Relaxed structures: In2PBi

In In2PBi, every In atom was replaced by Ga or Tl. Each began in the structure of In2PBi, and the atoms and the lattice relaxed within its symmetry.

Ga2PBi (I-42d), relaxed in r2SCAN:
{"group": "I-42d", "cell": {"a": 5.903, "c": 11.628}, "sites": [["Bi", "4a", 0, 0, 0], ["Ga", "8d", 0.2022, 0.75, 0.625], ["P", "4b", 0, 0, 0.5]]}

Tl2PBi (I-42d), held on the lattice of In2PBi, relaxed in r2SCAN:
{"group": "I-42d", "cell": {"a": 6.342, "c": 12.501}, "sites": [["Bi", "4a", 0, 0, 0], ["P", "4b", 0, 0, 0.5], ["Tl", "8d", 0.2071, 0.75, 0.625]]}

Tl2PBi (I-42d), held on the lattice of In2PBi, relaxed in PBEsol:
{"group": "I-42d", "cell": {"a": 6.311, "c": 12.419}, "sites": [["Bi", "4a", 0, 0, 0], ["P", "4b", 0, 0, 0.5], ["Tl", "8d", 0.2063, 0.75, 0.625]]}
